Crystal record: W3ReO12 (Amm2)

W3ReO12 was modelled from W3MoO12 (Amm2; itself made from WO3 by substitution) by replacing Mo by Re.

VASP relaxed the cell in PBEsol, with PBE PAW potentials (O, W_sv, Re), a 520 eV cutoff, Gaussian smearing of 0.1 eV. A copy was also relaxed with the machine-learned potential PET-OMAD-S.

Computing times, on virtual CPUs of a shared server
Method | k-points | One run
PBEsol (VASP) | 6×5×5 | 5.5 min on 2 CPUs
LAK (VASP) | 6×5×5 | 3.7 min on 8 CPUs
PET-OMAD-S | n/a | under 1 s on 1 CPU
One run is the wall time to compute the 16-atom cell from scratch, at fixed geometry with those k-points, plus any analysis of its bands, orbitals and charges, which differs between methods.

The density of states is a broadened average over interpolated bands, and can be 20% or more from the value at the Fermi level itself.

Orthorhombic, Amm2 (No. 38), with a = 5.353 Å, b = 10.706 Å, c = 7.669 Å
O 4d (0, 0.2508, 0.255), 2b (1/2, 0, 0.743), 8f (0.251, 0.1253, 0.001), 8f (0.252, 0.1233, 0.499), 2b (1/2, 0, 0.248)
Re 2b (1/2, 0, 0.482)
W 4d (0, 0.2494, 0.018), 2b (1/2, 0, 0.980)

At 0 K, PET-OMAD-S finds a vibration that is very soft or unstable.

Method | Formation energy (eV/atom) | Volume per atom (Å³) | Density of states within 0.4 eV of E_F (states/eV per atom)
PBEsol | −2.057 | 13.73 | 0.14
PET-OMAD-S | n/a | 13.69 | n/a

It has no band gap in PBEsol, and the states at the Fermi level are mainly W d and Re d.